Relaxed structures: Ba4GaTaO8

A uniaxial stress strained Ba4GaTaO8 along [100]. Positive strain is tensile. Indices refer to the conventional cell of the ordered crystal (C2/m). On the tetragonal axes of the simpler crystal in which Ga and Ta aren't told apart, [100] is of the type <101>. The atoms and the rest of the lattice relaxed, so that the only stress is the imposed one.

Ba4GaTaO8 (C2/m), +1.2% uniaxial strain along [100], relaxed in PBE (VASP):
{"group": "C2/m", "cell": {"a": 14.226, "b": 4.081, "c": 8.288, "beta": 107.42}, "sites": [["Ba", "4i", 0.1435, 0.5, 0.8369], ["Ba", "4i", 0.1452, 0.5, 0.308], ["Ga", "2a", 0, 0, 0], ["O", "2b", 0, 0.5, 0], ["O", "2d", 0, 0.5, 0.5], ["O", "4i", 0.0012, 0, 0.26], ["O", "4i", 0.1482, 0, 0.5777], ["O", "4i", 0.1518, 0, 0.0762], ["Ta", "2c", 0, 0, 0.5]]}

Ba4GaTaO8 (C2/m), +2.4% uniaxial strain along [100], relaxed in PBE (VASP):
{"group": "C2/m", "cell": {"a": 14.395, "b": 4.071, "c": 8.261, "beta": 107.6}, "sites": [["Ba", "4i", 0.1432, 0.5, 0.8375], ["Ba", "4i", 0.145, 0.5, 0.3084], ["Ga", "2a", 0, 0, 0], ["O", "2b", 0, 0.5, 0], ["O", "2d", 0, 0.5, 0.5], ["O", "4i", 0.0011, 0, 0.2591], ["O", "4i", 0.1469, 0, 0.5783], ["O", "4i", 0.1516, 0, 0.0776], ["Ta", "2c", 0, 0, 0.5]]}

Ba4GaTaO8 (C2/m), +3.6% uniaxial strain along [100], relaxed in PBE (VASP):
{"group": "C2/m", "cell": {"a": 14.564, "b": 4.062, "c": 8.234, "beta": 107.73}, "sites": [["Ba", "4i", 0.1429, 0.5, 0.8379], ["Ba", "4i", 0.1445, 0.5, 0.3087], ["Ga", "2a", 0, 0, 0], ["O", "2b", 0, 0.5, 0], ["O", "2d", 0, 0.5, 0.5], ["O", "4i", 0.0009, 0, 0.2583], ["O", "4i", 0.1455, 0, 0.5787], ["O", "4i", 0.1514, 0, 0.0789], ["Ta", "2c", 0, 0, 0.5]]}

Ba4GaTaO8 (C2/m), +3.6% uniaxial strain along [100], other dimensions held, relaxed in PBE (VASP):
{"group": "C2/m", "cell": {"a": 14.564, "b": 4.091, "c": 8.343, "beta": 107.77}, "sites": [["Ba", "4i", 0.1418, 0.5, 0.8372], ["Ba", "4i", 0.1437, 0.5, 0.3074], ["Ga", "2a", 0, 0, 0], ["O", "2b", 0, 0.5, 0], ["O", "2d", 0, 0.5, 0.5], ["O", "4i", 0.0012, 0, 0.2606], ["O", "4i", 0.1455, 0, 0.5787], ["O", "4i", 0.1498, 0, 0.077], ["Ta", "2c", 0, 0, 0.5]]}
